Relaxed structures: Ca2Mg3Ga

In Ca2Mg3Ga, one Ga atom in 4 was replaced by Zn, In or Sn. All runs used one cell of 24 atoms, in which the atoms and the lattice relaxed.

Ca2Mg3Ga (R-3m), relaxed in r2SCAN+SOC:
{"group": "R-3m", "cell": {"a": 6.008, "c": 14.799}, "sites": [["Ca", "6c", 0, 0, 0.3727], ["Ga", "3a", 0, 0, 0], ["Mg", "9d", 0, 0.5, 0.5]]}

Zn substituting for Ga in Ca2Mg3Ga (R-3m), 1 in 4, relaxed in r2SCAN:
{"group": "R-3m", "cell": {"a": 12.035, "c": 14.777}, "sites": [["Ca", "6c", 0, 0, 0.373], ["Ca", "18h", 0.0021, 0.501, 0.373], ["Ga", "9e", 0, 0.5, 0], ["Mg", "18g", 0, 0.25, 0.5], ["Mg", "18h", 0.0834, 0.1668, 0.1659], ["Zn", "3a", 0, 0, 0]]}

Zn substituting for Ga in Ca2Mg3Ga (R-3m), 1 in 4, relaxed in PBEsol:
{"group": "R-3m", "cell": {"a": 11.959, "c": 14.64}, "sites": [["Ca", "6c", 0, 0, 0.3728], ["Ca", "18h", 0.0021, 0.501, 0.3729], ["Ga", "9e", 0, 0.5, 0], ["Mg", "18g", 0, 0.2501, 0.5], ["Mg", "18h", 0.0833, 0.1667, 0.1658], ["Zn", "3a", 0, 0, 0]]}

Zn substituting for Ga in Ca2Mg3Ga (R-3m), 1 in 4, relaxed in HSE06:
{"group": "R-3m", "cell": {"a": 12.107, "c": 14.898}, "sites": [["Ca", "6c", 0, 0, 0.3732], ["Ca", "18h", 0.0021, 0.5011, 0.373], ["Ga", "9e", 0, 0.5, 0], ["Mg", "18g", 0, 0.2501, 0.5], ["Mg", "18h", 0.0835, 0.167, 0.1667], ["Zn", "3a", 0, 0, 0]]}

In substituting for Ga in Ca2Mg3Ga (R-3m), 1 in 4, relaxed in r2SCAN:
{"group": "R-3m", "cell": {"a": 12.065, "c": 14.898}, "sites": [["Ca", "6c", 0, 0, 0.3743], ["Ca", "18h", 0.0013, 0.5007, 0.3725], ["Ga", "9e", 0, 0.5, 0], ["In", "3a", 0, 0, 0], ["Mg", "18g", 0, 0.2494, 0.5], ["Mg", "18h", 0.0842, 0.1684, 0.1706]]}

In substituting for Ga in Ca2Mg3Ga (R-3m), 1 in 4, relaxed in PBEsol:
{"group": "R-3m", "cell": {"a": 11.985, "c": 14.776}, "sites": [["Ca", "6c", 0, 0, 0.3741], ["Ca", "18h", 0.0012, 0.5006, 0.3723], ["Ga", "9e", 0, 0.5, 0], ["In", "3a", 0, 0, 0], ["Mg", "18g", 0, 0.2495, 0.5], ["Mg", "18h", 0.0841, 0.1682, 0.1707]]}

In substituting for Ga in Ca2Mg3Ga (R-3m), 1 in 4, relaxed in HSE06:
{"group": "R-3m", "cell": {"a": 12.131, "c": 15.003}, "sites": [["Ca", "6c", 0, 0, 0.3743], ["Ca", "18h", 0.0013, 0.5007, 0.3726], ["Ga", "9e", 0, 0.5, 0], ["In", "3a", 0, 0, 0], ["Mg", "18g", 0, 0.2494, 0.5], ["Mg", "18h", 0.0841, 0.1683, 0.1705]]}

Sn substituting for Ga in Ca2Mg3Ga (R-3m), 1 in 4, relaxed in r2SCAN:
{"group": "R-3m", "cell": {"a": 12.038, "c": 14.933}, "sites": [["Ca", "6c", 0, 0, 0.3734], ["Ca", "18h", 0.0005, 0.5003, 0.6272], ["Ga", "9e", 0, 0.5, 0], ["Mg", "18g", 0, 0.25, 0.5], ["Mg", "18h", 0.0838, 0.1677, 0.1715], ["Sn", "3a", 0, 0, 0]]}

Sn substituting for Ga in Ca2Mg3Ga (R-3m), 1 in 4, relaxed in PBEsol:
{"group": "R-3m", "cell": {"a": 11.96, "c": 14.81}, "sites": [["Ca", "6c", 0, 0, 0.3734], ["Ca", "18h", 0.0007, 0.5003, 0.6274], ["Ga", "9e", 0, 0.5, 0], ["Mg", "18g", 0, 0.2501, 0.5], ["Mg", "18h", 0.0838, 0.1676, 0.1716], ["Sn", "3a", 0, 0, 0]]}

Sn substituting for Ga in Ca2Mg3Ga (R-3m), 1 in 4, relaxed in r2SCAN+SOC:
{"group": "R-3m", "cell": {"a": 12.035, "c": 14.935}, "sites": [["Ca", "6c", 0, 0, 0.3736], ["Ca", "18h", 0.0005, 0.5003, 0.6274], ["Ga", "9e", 0, 0.5, 0], ["Mg", "18g", 0, 0.2501, 0.5], ["Mg", "18h", 0.0839, 0.1677, 0.1717], ["Sn", "3a", 0, 0, 0]]}

Sn substituting for Ga in Ca2Mg3Ga (R-3m), 1 in 4, relaxed in HSE06:
{"group": "R-3m", "cell": {"a": 12.105, "c": 15.025}, "sites": [["Ca", "6c", 0, 0, 0.3735], ["Ca", "18h", 0.0006, 0.5003, 0.6272], ["Ga", "9e", 0, 0.5, 0], ["Mg", "18g", 0, 0.2503, 0.5], ["Mg", "18h", 0.0837, 0.1674, 0.1713], ["Sn", "3a", 0, 0, 0]]}
